Relaxed structures: FeRh2In

Biaxial strain was applied to FeRh2In in the (0001) plane. Positive strain is tensile. Indices refer to the conventional cell of the ordered crystal (R-3m). On the cubic axes of the simpler crystal in which Fe and In aren't told apart, (0001) is of the type {111}. The atoms and the rest of the lattice relaxed, so that the only stress is the imposed one.

FeRh2In (R-3m), -1% biaxial strain in the (0001) plane, spin-polarized, not the ground state, relaxed in r2SCAN:
{"group": "R-3m", "cell": {"a": 4.34, "c": 10.87}, "sites": [["Fe", "3a", 0, 0, 0], ["In", "3b", 0, 0, 0.5], ["Rh", "6c", 0, 0, 0.2522]]}

FeRh2In (R-3m), -1% biaxial strain in the (0001) plane, spin-polarized, not the ground state, relaxed in PBEsol:
{"group": "R-3m", "cell": {"a": 4.314, "c": 10.796}, "sites": [["Fe", "3a", 0, 0, 0], ["In", "3b", 0, 0, 0.5], ["Rh", "6c", 0, 0, 0.252]]}

FeRh2In (R-3m), +1% biaxial strain in the (0001) plane, spin-polarized, not the ground state, relaxed in r2SCAN:
{"group": "R-3m", "cell": {"a": 4.428, "c": 10.685}, "sites": [["Fe", "3a", 0, 0, 0], ["In", "3b", 0, 0, 0.5], ["Rh", "6c", 0, 0, 0.2499]]}

FeRh2In (R-3m), +1% biaxial strain in the (0001) plane, spin-polarized, not the ground state, relaxed in PBEsol:
{"group": "R-3m", "cell": {"a": 4.402, "c": 10.607}, "sites": [["Fe", "3a", 0, 0, 0], ["In", "3b", 0, 0, 0.5], ["Rh", "6c", 0, 0, 0.2494]]}

FeRh2In (R-3m), +2% biaxial strain in the (0001) plane, spin-polarized, not the ground state, relaxed in r2SCAN:
{"group": "R-3m", "cell": {"a": 4.472, "c": 10.61}, "sites": [["Fe", "3a", 0, 0, 0], ["In", "3b", 0, 0, 0.5], ["Rh", "6c", 0, 0, 0.2488]]}

FeRh2In (R-3m), +2% biaxial strain in the (0001) plane, spin-polarized, not the ground state, relaxed in PBEsol:
{"group": "R-3m", "cell": {"a": 4.445, "c": 10.532}, "sites": [["Fe", "3a", 0, 0, 0], ["In", "3b", 0, 0, 0.5], ["Rh", "6c", 0, 0, 0.2482]]}

FeRh2In (R-3m), +2% biaxial strain in the (0001) plane, spin-polarized, not the ground state, relaxed in HSE06:
{"group": "R-3m", "cell": {"a": 4.47, "c": 10.612}, "sites": [["Fe", "3a", 0, 0, 0], ["In", "3b", 0, 0, 0.5], ["Rh", "6c", 0, 0, 0.249]]}

FeRh2In (R-3m), +2% biaxial strain in the (0001) plane, other dimensions held, spin-polarized, not the ground state, relaxed in r2SCAN:
{"group": "R-3m", "cell": {"a": 4.472, "c": 10.771}, "sites": [["Fe", "3a", 0, 0, 0], ["In", "3b", 0, 0, 0.5], ["Rh", "6c", 0, 0, 0.2498]]}

FeRh2In (R-3m), +2% biaxial strain in the (0001) plane, other dimensions held, spin-polarized, not the ground state, relaxed in PBEsol:
{"group": "R-3m", "cell": {"a": 4.445, "c": 10.695}, "sites": [["Fe", "3a", 0, 0, 0], ["In", "3b", 0, 0, 0.5], ["Rh", "6c", 0, 0, 0.2493]]}
